Relaxed structures: GaBPAs

In GaBPAs, every Ga atom was replaced by In or Sb. Each began in the structure of GaBPAs, and the atoms and the lattice relaxed within its symmetry.

GaBPAs (R3m), relaxed in r2SCAN+rVV10 (VASP):
{"group": "R3m", "cell": {"a": 3.593, "c": 18.072}, "sites": [["As", "3a", 0, 0, 0.4886], ["B", "3a", 0, 0, 0.3742], ["Ga", "3a", 0, 0, 0.8792], ["P", "3a", 0, 0, 0.008]]}

GaBPAs (R3m), relaxed in LDA (CP2K):
{"group": "R3m", "cell": {"a": 3.558, "c": 17.969}, "sites": [["As", "3a", 0, 0, 0.488], ["B", "3a", 0, 0, 0.3739], ["Ga", "3a", 0, 0, 0.8796], ["P", "3a", 0, 0, 0.0085]]}

InBPAs (R3m), unstable to distortion according to a learned potential, relaxed in r2SCAN (VASP):
{"group": "R3m", "cell": {"a": 3.123, "c": 26.47}, "sites": [["As", "3a", 0, 0, 0.4505], ["B", "3a", 0, 0, 0.372], ["In", "3a", 0, 0, 0.9135], ["P", "3a", 0, 0, 0.014]]}

InBPAs (R3m), unstable to distortion according to a learned potential, relaxed in PBEsol (VASP):
{"group": "R3m", "cell": {"a": 3.111, "c": 25.445}, "sites": [["As", "3a", 0, 0, 0.5456], ["B", "3a", 0, 0, 0.6275], ["In", "3a", 0, 0, 0.0909], ["P", "3a", 0, 0, 0.9861]]}

InBPAs (R3m), unstable to distortion according to a learned potential, relaxed in r2SCAN+rVV10 (VASP):
{"group": "R3m", "cell": {"a": 3.115, "c": 26.061}, "sites": [["As", "3a", 0, 0, 0.452], ["B", "3a", 0, 0, 0.3722], ["In", "3a", 0, 0, 0.9119], ["P", "3a", 0, 0, 0.0139]]}

InBPAs (R3m), unstable to distortion according to a learned potential, relaxed in LDA (CP2K):
{"group": "R3m", "cell": {"a": 3.086, "c": 25.305}, "sites": [["As", "3a", 0, 0, 0.4542], ["B", "3a", 0, 0, 0.3725], ["In", "3a", 0, 0, 0.9094], ["P", "3a", 0, 0, 0.0139]]}

SbBPAs (R3m), unstable to distortion according to a learned potential, relaxed in r2SCAN (VASP):
{"group": "R3m", "cell": {"a": 3.181, "c": 25.938}, "sites": [["As", "3a", 0, 0, 0.4514], ["B", "3a", 0, 0, 0.3711], ["P", "3a", 0, 0, 0.0137], ["Sb", "3a", 0, 0, 0.9138]]}

SbBPAs (R3m), unstable to distortion according to a learned potential, relaxed in PBEsol (VASP):
{"group": "R3m", "cell": {"a": 3.161, "c": 25.064}, "sites": [["As", "3a", 0, 0, 0.4551], ["B", "3a", 0, 0, 0.3718], ["P", "3a", 0, 0, 0.0135], ["Sb", "3a", 0, 0, 0.9096]]}

SbBPAs (R3m), unstable to distortion according to a learned potential, relaxed in r2SCAN+rVV10 (VASP):
{"group": "R3m", "cell": {"a": 3.174, "c": 25.577}, "sites": [["As", "3a", 0, 0, 0.4528], ["B", "3a", 0, 0, 0.3714], ["P", "3a", 0, 0, 0.0136], ["Sb", "3a", 0, 0, 0.9122]]}

SbBPAs (R3m), unstable to distortion according to a learned potential, relaxed in LDA (CP2K):
{"group": "R3m", "cell": {"a": 3.143, "c": 25.006}, "sites": [["As", "3a", 0, 0, 0.4544], ["B", "3a", 0, 0, 0.3716], ["P", "3a", 0, 0, 0.0136], ["Sb", "3a", 0, 0, 0.9103]]}

InBPAs (R3m), held on the lattice of GaBPAs, relaxed in r2SCAN (VASP):
{"group": "R3m", "cell": {"a": 3.604, "c": 18.1}, "sites": [["As", "3a", 0, 0, 0.5189], ["B", "3a", 0, 0, 0.6273], ["In", "3a", 0, 0, 0.1172], ["P", "3a", 0, 0, 0.9865]]}

InBPAs (R3m), held on the lattice of GaBPAs, relaxed in PBEsol (VASP):
{"group": "R3m", "cell": {"a": 3.579, "c": 18.115}, "sites": [["As", "3a", 0, 0, 0.4802], ["B", "3a", 0, 0, 0.3715], ["In", "3a", 0, 0, 0.8839], ["P", "3a", 0, 0, 0.0144]]}

InBPAs (R3m), held on the lattice of GaBPAs, relaxed in r2SCAN+rVV10 (VASP):
{"group": "R3m", "cell": {"a": 3.593, "c": 18.071}, "sites": [["As", "3a", 0, 0, 0.481], ["B", "3a", 0, 0, 0.3725], ["In", "3a", 0, 0, 0.883], ["P", "3a", 0, 0, 0.0136]]}

InBPAs (R3m), held on the lattice of GaBPAs, relaxed in LDA (CP2K):
{"group": "R3m", "cell": {"a": 3.556, "c": 17.978}, "sites": [["As", "3a", 0, 0, 0.48], ["B", "3a", 0, 0, 0.3717], ["In", "3a", 0, 0, 0.8837], ["P", "3a", 0, 0, 0.0146]]}
